Relaxed structures: AlCu

One point defect at a time was put into AlCu: Cu vacancy; H interstitial. The perfect cell has 32 atoms. Its lattice was held, and the atoms relaxed.

AlCu (P4/mmm), relaxed in r2SCAN:
{"group": "P4/mmm", "cell": {"a": 2.839, "c": 3.223}, "sites": [["Al", "1d", 0.5, 0.5, 0.5], ["Cu", "1a", 0, 0, 0]]}

A neutral Cu vacancy in AlCu (P4/mmm), 32-atom cell, relaxed in r2SCAN:
{"group": "I4/mmm", "cell": {"a": 8.031, "c": 12.893}, "sites": [["Al", "16n", 0, 0.2469, 0.1183], ["Al", "16n", 0, 0.2475, 0.371], ["Cu", "2b", 0, 0, 0.5], ["Cu", "4c", 0, 0.5, 0], ["Cu", "4d", 0, 0.5, 0.25], ["Cu", "4e", 0, 0, 0.2387], ["Cu", "8f", 0.25, 0.25, 0.25], ["Cu", "8h", 0.2443, 0.2443, 0.5]]}

A neutral Cu vacancy in AlCu (P4/mmm), 32-atom cell, relaxed in PBE:
{"group": "I4/mmm", "cell": {"a": 8.095, "c": 13.15}, "sites": [["Al", "16n", 0, 0.2465, 0.1172], ["Al", "16n", 0, 0.2468, 0.3703], ["Cu", "2b", 0, 0, 0.5], ["Cu", "4c", 0, 0.5, 0], ["Cu", "4d", 0, 0.5, 0.25], ["Cu", "4e", 0, 0, 0.237], ["Cu", "8f", 0.25, 0.25, 0.25], ["Cu", "8h", 0.2432, 0.2432, 0.5]]}

A neutral Cu vacancy in AlCu (P4/mmm), 32-atom cell, relaxed in r2SCAN+rVV10:
{"group": "I4/mmm", "cell": {"a": 8.013, "c": 12.851}, "sites": [["Al", "16n", 0, 0.2467, 0.1183], ["Al", "16n", 0, 0.2476, 0.3711], ["Cu", "2b", 0, 0, 0.5], ["Cu", "4c", 0, 0.5, 0], ["Cu", "4d", 0, 0.5, 0.25], ["Cu", "4e", 0, 0, 0.2391], ["Cu", "8f", 0.25, 0.25, 0.25], ["Cu", "8h", 0.2443, 0.2443, 0.5]]}

A neutral H interstitial in AlCu (P4/mmm), 32-atom cell, relaxed in r2SCAN:
{"group": "Fmm2", "cell": {"a": 11.358, "b": 12.893, "c": 11.358}, "sites": [["Al", "8c", 0, 0.1179, 0.0057], ["Al", "8c", 0, 0.1232, 0.5031], ["Al", "8c", 0, 0.1233, 0.7518], ["Al", "8c", 0, 0.1296, 0.2547], ["Al", "16e", 0.2459, 0.1323, 0.2528], ["Al", "16e", 0.2466, 0.1259, 0.5046], ["Cu", "8d", 0.1218, 0, 0.375], ["Cu", "8d", 0.1268, 0, 0.1327], ["Cu", "8d", 0.1281, 0, 0.633], ["Cu", "8d", 0.149, 0, 0.8732], ["Cu", "16e", 0.1204, 0.2429, 0.8825], ["Cu", "16e", 0.1214, 0.2499, 0.6248], ["H", "4a", 0, 0, 0.8829]]}

A neutral H interstitial in AlCu (P4/mmm), 32-atom cell, relaxed in PBE:
{"group": "Fmm2", "cell": {"a": 11.448, "b": 13.15, "c": 11.448}, "sites": [["Al", "8c", 0, 0.1177, 0.0058], ["Al", "8c", 0, 0.1226, 0.7516], ["Al", "8c", 0, 0.1246, 0.5029], ["Al", "8c", 0, 0.1302, 0.2552], ["Al", "16e", 0.2454, 0.132, 0.2529], ["Al", "16e", 0.2462, 0.126, 0.5045], ["Cu", "8d", 0.1204, 0, 0.3756], ["Cu", "8d", 0.1263, 0, 0.1328], ["Cu", "8d", 0.1277, 0, 0.6322], ["Cu", "8d", 0.1504, 0, 0.8731], ["Cu", "16e", 0.1204, 0.2415, 0.8822], ["Cu", "16e", 0.1219, 0.25, 0.1252], ["H", "4a", 0, 0, 0.8825]]}

A neutral H interstitial in AlCu (P4/mmm), 32-atom cell, relaxed in r2SCAN+rVV10:
{"group": "Fmm2", "cell": {"a": 11.332, "b": 12.851, "c": 11.332}, "sites": [["Al", "8c", 0, 0.118, 0.0056], ["Al", "8c", 0, 0.1229, 0.5032], ["Al", "8c", 0, 0.1233, 0.752], ["Al", "8c", 0, 0.1295, 0.2545], ["Al", "16e", 0.246, 0.1324, 0.2528], ["Al", "16e", 0.2467, 0.1258, 0.5046], ["Cu", "8d", 0.1219, 0, 0.3748], ["Cu", "8d", 0.1269, 0, 0.1326], ["Cu", "8d", 0.1282, 0, 0.6331], ["Cu", "8d", 0.1489, 0, 0.8732], ["Cu", "16e", 0.1205, 0.2432, 0.8826], ["Cu", "16e", 0.1214, 0.2498, 0.6247], ["H", "4a", 0, 0, 0.8828]]}
